Relaxed structures: Cd2Zn4SeTe5

One point defect at a time was put into Cd2Zn4SeTe5: Cd vacancy (site 1 of 2); Cd vacancy (site 2 of 2); Te vacancy (site 2 of 5). The perfect cell has 36 atoms. Its lattice was held, and the atoms relaxed.

Cd2Zn4SeTe5 (P3m1), relaxed in r2SCAN+D3(BJ):
{"group": "P3m1", "cell": {"a": 4.337, "c": 21.47}, "sites": [["Cd", "1a", 0, 0, 0.7415], ["Cd", "1b", "1/3", "2/3", 0.9258], ["Se", "1a", 0, 0, 0.1323], ["Te", "1a", 0, 0, 0.6113], ["Te", "1b", "1/3", "2/3", 0.2863], ["Te", "1b", "1/3", "2/3", 0.7961], ["Te", "1c", "2/3", "1/3", 0.4487], ["Te", "1c", "2/3", "1/3", 0.9799], ["Zn", "1a", 0, 0, 0.2462], ["Zn", "1b", "1/3", "2/3", 0.4086], ["Zn", "1c", "2/3", "1/3", 0.1021], ["Zn", "1c", "2/3", "1/3", 0.5711]]}

A neutral Cd vacancy (site 1 of 2) in Cd2Zn4SeTe5 (P3m1), 36-atom cell, spin-polarized, relaxed in r2SCAN:
{"group": "P31m", "cell": {"a": 7.562, "c": 21.588}, "sites": [["Cd", "2b", "1/3", "2/3", 0.2517], ["Cd", "3c", 0, 0.6647, 0.0813], ["Se", "1a", 0, 0, 0.8689], ["Se", "2b", "1/3", "2/3", 0.8685], ["Te", "1a", 0, 0, 0.379], ["Te", "2b", "1/3", "2/3", 0.3854], ["Te", "3c", 0, 0.3328, 0.0234], ["Te", "3c", 0, 0.3333, 0.5488], ["Te", "3c", 0, 0.6667, 0.7131], ["Te", "3c", 0, 0.7085, 0.2092], ["Zn", "1a", 0, 0, 0.7544], ["Zn", "2b", "1/3", "2/3", 0.7541], ["Zn", "3c", 0, 0.3229, 0.4242], ["Zn", "3c", 0, 0.3342, 0.9005], ["Zn", "3c", 0, 0.6669, 0.5895]]}

A neutral Cd vacancy (site 1 of 2) in Cd2Zn4SeTe5 (P3m1), 36-atom cell, spin-polarized, relaxed in PBEsol:
{"group": "P31m", "cell": {"a": 7.5, "c": 21.386}, "sites": [["Cd", "2b", "1/3", "2/3", 0.2504], ["Cd", "3c", 0, 0.6657, 0.0828], ["Se", "1a", 0, 0, 0.8697], ["Se", "2b", "1/3", "2/3", 0.8691], ["Te", "1a", 0, 0, 0.3759], ["Te", "2b", "1/3", "2/3", 0.3843], ["Te", "3c", 0, 0.3331, 0.5478], ["Te", "3c", 0, 0.3335, 0.0247], ["Te", "3c", 0, 0.6668, 0.7128], ["Te", "3c", 0, 0.7153, 0.2108], ["Zn", "1a", 0, 0, 0.7546], ["Zn", "2b", "1/3", "2/3", 0.7541], ["Zn", "3c", 0, 0.3223, 0.4229], ["Zn", "3c", 0, 0.3344, 0.9012], ["Zn", "3c", 0, 0.6667, 0.5888]]}

A neutral Cd vacancy (site 1 of 2) in Cd2Zn4SeTe5 (P3m1), 36-atom cell, spin-polarized, relaxed in r2SCAN+D3(BJ):
{"group": "P31m", "cell": {"a": 7.512, "c": 21.47}, "sites": [["Cd", "2b", "1/3", "2/3", 0.2518], ["Cd", "3c", 0, 0.6647, 0.0821], ["Se", "1a", 0, 0, 0.8691], ["Se", "2b", "1/3", "2/3", 0.8687], ["Te", "1a", 0, 0, 0.3772], ["Te", "2b", "1/3", "2/3", 0.3853], ["Te", "3c", 0, 0.3328, 0.0235], ["Te", "3c", 0, 0.3331, 0.5484], ["Te", "3c", 0, 0.6667, 0.7129], ["Te", "3c", 0, 0.7116, 0.2101], ["Zn", "1a", 0, 0, 0.7544], ["Zn", "2b", "1/3", "2/3", 0.754], ["Zn", "3c", 0, 0.322, 0.4239], ["Zn", "3c", 0, 0.3343, 0.9004], ["Zn", "3c", 0, 0.6668, 0.5892]]}

A neutral Cd vacancy (site 2 of 2) in Cd2Zn4SeTe5 (P3m1), 36-atom cell, spin-polarized, relaxed in r2SCAN:
{"group": "P31m", "cell": {"a": 7.562, "c": 21.588}, "sites": [["Cd", "2b", "1/3", "2/3", 0.0665], ["Cd", "3c", 0, 0.3183, 0.2548], ["Se", "3c", 0, 0.3356, 0.8703], ["Te", "1a", 0, 0, 0.1909], ["Te", "1a", 0, 0, 0.7157], ["Te", "2b", "1/3", "2/3", 0.2011], ["Te", "2b", "1/3", "2/3", 0.7147], ["Te", "3c", 0, 0.3334, 0.3865], ["Te", "3c", 0, 0.6668, 0.5509], ["Te", "3c", 0, 0.7078, 0.0253], ["Zn", "1a", 0, 0, 0.5926], ["Zn", "2b", "1/3", "2/3", 0.5919], ["Zn", "3c", 0, 0.3346, 0.7565], ["Zn", "3c", 0, 0.6652, 0.9039], ["Zn", "3c", 0, 0.6673, 0.4277]]}

A neutral Cd vacancy (site 2 of 2) in Cd2Zn4SeTe5 (P3m1), 36-atom cell, spin-polarized, relaxed in PBEsol:
{"group": "P31m", "cell": {"a": 7.5, "c": 21.386}, "sites": [["Cd", "2b", "1/3", "2/3", 0.0664], ["Cd", "3c", 0, 0.3163, 0.2534], ["Se", "3c", 0, 0.336, 0.8716], ["Te", "1a", 0, 0, 0.1873], ["Te", "1a", 0, 0, 0.716], ["Te", "2b", "1/3", "2/3", 0.2007], ["Te", "2b", "1/3", "2/3", 0.715], ["Te", "3c", 0, 0.333, 0.3852], ["Te", "3c", 0, 0.6668, 0.5504], ["Te", "3c", 0, 0.7137, 0.0274], ["Zn", "1a", 0, 0, 0.5925], ["Zn", "2b", "1/3", "2/3", 0.5918], ["Zn", "3c", 0, 0.3347, 0.7572], ["Zn", "3c", 0, 0.6664, 0.9054], ["Zn", "3c", 0, 0.667, 0.4267]]}

A neutral Cd vacancy (site 2 of 2) in Cd2Zn4SeTe5 (P3m1), 36-atom cell, spin-polarized, relaxed in r2SCAN+D3(BJ):
{"group": "P31m", "cell": {"a": 7.512, "c": 21.47}, "sites": [["Cd", "2b", "1/3", "2/3", 0.0665], ["Cd", "3c", 0, 0.3164, 0.2546], ["Se", "3c", 0, 0.3359, 0.8708], ["Te", "1a", 0, 0, 0.1885], ["Te", "1a", 0, 0, 0.7158], ["Te", "2b", "1/3", "2/3", 0.201], ["Te", "2b", "1/3", "2/3", 0.7148], ["Te", "3c", 0, 0.3332, 0.3861], ["Te", "3c", 0, 0.6668, 0.5508], ["Te", "3c", 0, 0.7106, 0.0259], ["Zn", "1a", 0, 0, 0.5927], ["Zn", "2b", "1/3", "2/3", 0.592], ["Zn", "3c", 0, 0.3347, 0.7568], ["Zn", "3c", 0, 0.6659, 0.9042], ["Zn", "3c", 0, 0.6672, 0.4276]]}

A neutral Te vacancy (site 2 of 5) in Cd2Zn4SeTe5 (P3m1), 36-atom cell, relaxed in r2SCAN:
35
Lattice="0 -7.5615 0 -6.5485 3.7808 0 0 0 -21.5882" pbc="T T T"
Zn -2.168 -6.21 -19.392
Zn -4.392 -2.429 -19.392
Zn -0.006 -2.441 -19.393
Se -0.006 -7.435 -18.651
Se -2.175 -3.691 -18.714
Se -4.384 0.09 -18.714
Zn -2.1 -3.701 -16.264
Zn -4.46 0.08 -16.264
Zn -0.006 -7.25 -16.167
Te -4.378 -4.905 -15.457
Te -2.182 -1.124 -15.457
Te -0.006 -4.808 -15.084
Zn -3.854 -4.702 -12.958
Zn -2.705 -0.921 -12.958
Zn -0.006 -4.327 -11.993
Te -2.146 -6.246 -11.816
Te -4.414 -2.466 -11.816
Zn -0.006 -3.058 -9.834
Zn -4.328 -2.79 -9.153
Zn -2.232 0.991 -9.153
Te -0.006 -0.417 -8.645
Te -2.132 -4.035 -8.383
Te -4.427 -0.255 -8.383
Cd -0.006 -0.24 -5.809
Cd -2.151 -3.937 -5.565
Cd -4.409 -0.157 -5.565
Te -0.006 -5.298 -4.447
Te -2.168 -1.388 -4.447
Te -4.391 2.393 -4.447
Cd -0.006 -5.058 -1.636
Cd -2.176 -1.25 -1.637
Cd -4.383 2.531 -1.637
Te -2.199 -6.291 -0.445
Te -4.361 -2.51 -0.445
Te -0.006 -2.518 -0.449

A neutral Te vacancy (site 2 of 5) in Cd2Zn4SeTe5 (P3m1), 36-atom cell, relaxed in PBEsol:
35
Lattice="0 -7.5004 0 -6.4955 3.7502 0 0 0 -21.3858" pbc="T T T"
Zn -2.156 -6.168 -19.205
Zn -4.351 -2.418 -19.205
Zn -0.006 -2.416 -19.205
Se -0.006 -7.379 -18.472
Se -2.157 -3.667 -18.538
Se -4.35 0.083 -18.538
Zn -2.084 -3.675 -16.098
Zn -4.422 0.075 -16.098
Zn -0.006 -7.196 -15.997
Te -4.344 -4.87 -15.309
Te -2.163 -1.12 -15.309
Te -0.006 -4.769 -14.906
Zn -3.832 -4.672 -12.816
Zn -2.675 -0.922 -12.816
Zn -0.006 -4.264 -11.932
Te -2.095 -6.187 -11.699
Te -4.411 -2.436 -11.699
Zn -0.006 -3.011 -9.763
Zn -4.296 -2.765 -9.063
Zn -2.211 0.985 -9.063
Te -0.006 -0.423 -8.565
Te -2.102 -3.991 -8.313
Te -4.404 -0.24 -8.313
Cd -0.006 -0.239 -5.756
Cd -2.124 -3.893 -5.52
Cd -4.382 -0.143 -5.52
Te -0.006 -5.257 -4.412
Te -2.158 -1.365 -4.414
Te -4.349 2.385 -4.414
Cd -0.006 -5.031 -1.625
Cd -2.158 -1.251 -1.63
Cd -4.349 2.499 -1.63
Te -0.006 -2.51 -0.452
Te -4.323 -2.501 -0.448
Te -2.183 1.249 -0.448

A neutral Te vacancy (site 2 of 5) in Cd2Zn4SeTe5 (P3m1), 36-atom cell, relaxed in r2SCAN+D3(BJ):
35
Lattice="0 -7.5119 0 -6.5055 3.756 0 0 0 -21.4698" pbc="T T T"
Zn -2.159 -6.175 -19.274
Zn -4.358 -2.419 -19.274
Zn -0.006 -2.417 -19.272
Se -2.161 -3.671 -18.602
Se -4.356 0.085 -18.602
Se -0.006 -7.388 -18.537
Zn -2.092 -3.681 -16.162
Zn -4.424 0.075 -16.162
Zn -0.006 -7.212 -16.062
Te -4.354 -4.881 -15.358
Te -2.163 -1.125 -15.358
Te -0.006 -4.776 -14.98
Zn -3.857 -4.698 -12.858
Zn -2.659 -0.942 -12.858
Zn -0.006 -4.265 -12.003
Te -2.111 -6.208 -11.749
Te -4.406 -2.452 -11.749
Zn -0.006 -3.008 -9.841
Zn -4.301 -2.767 -9.101
Zn -2.216 0.989 -9.101
Te -0.006 -0.421 -8.609
Te -2.102 -3.993 -8.355
Te -4.414 -0.238 -8.355
Cd -0.006 -0.244 -5.79
Cd -2.129 -3.908 -5.552
Cd -4.387 -0.152 -5.552
Te -0.006 -5.269 -4.423
Te -2.159 -1.376 -4.426
Te -4.358 2.38 -4.426
Cd -4.354 -4.997 -1.634
Cd -0.006 -5.022 -1.629
Cd -2.162 -1.241 -1.634
Te -2.185 -6.249 -0.433
Te -4.332 -2.493 -0.433
Te -0.006 -2.5 -0.436
